Relaxed structures: HfPtSe3Te

The amount of P in strained HfPtSe3Te was varied, by putting it in place of one Se atom (site 2 of 3) in cells of 24 and 12 atoms. In each cell the atoms and the lattice normal to the strained plane relaxed.

HfPtSe3Te (P3m1), under -1% of biaxial strain in the (0001) plane, relaxed in PBE+D3(BJ) (VASP):
{"group": "P3m1", "cell": {"a": 3.753, "c": 11.507}, "sites": [["Hf", "1a", 0, 0, 0.4944], ["Pt", "1a", 0, 0, 0.0094], ["Se", "1b", "1/3", "2/3", 0.3582], ["Se", "1c", "2/3", "1/3", 0.1252], ["Se", "1c", "2/3", "1/3", 0.632], ["Te", "1b", "1/3", "2/3", 0.881]]}

P substituting for Se (site 2 of 3) in HfPtSe3Te (P3m1), under -1% of biaxial strain in the (0001) plane, 8.33% P, relaxed in PBE+D3(BJ) (VASP):
{"group": "P3m1", "cell": {"a": 7.507, "c": 11.389}, "sites": [["Hf", "1c", "2/3", "1/3", 0.4905], ["Hf", "3d", 0.1665, 0.3329, 0.4915], ["P", "1a", 0, 0, 0.1085], ["Pt", "1c", "2/3", "1/3", 0.015], ["Pt", "3d", 0.1652, 0.3305, 0.0176], ["Se", "1a", 0, 0, 0.6303], ["Se", "1b", "1/3", "2/3", 0.3547], ["Se", "3d", 0.3313, 0.1656, 0.3521], ["Se", "3d", 0.5002, 0.0004, 0.1315], ["Se", "3d", 0.5004, 0.0008, 0.6293], ["Te", "1b", "1/3", "2/3", 0.8768], ["Te", "3d", 0.3316, 0.1658, 0.8861]]}

P substituting for Se (site 2 of 3) in HfPtSe3Te (P3m1), under -1% of biaxial strain in the (0001) plane, 16.7% P, relaxed in PBE+D3(BJ) (VASP):
12
Lattice="1.8767 -3.2506 0 1.8767 3.2506 0 0 0 22.7029" pbc="T T T"
Pt 0 0 0.377
P 1.877 -1.084 1.405
Se 1.877 1.084 3.902
Hf 0 0 5.482
Se 1.877 -1.084 7.059
Te 1.877 1.084 9.953
Pt 0 0 11.433
Se 1.877 -1.084 12.763
Se 1.877 1.084 15.429
Hf 0 0 16.998
Se 1.877 -1.084 18.577
Te 1.877 1.084 21.489
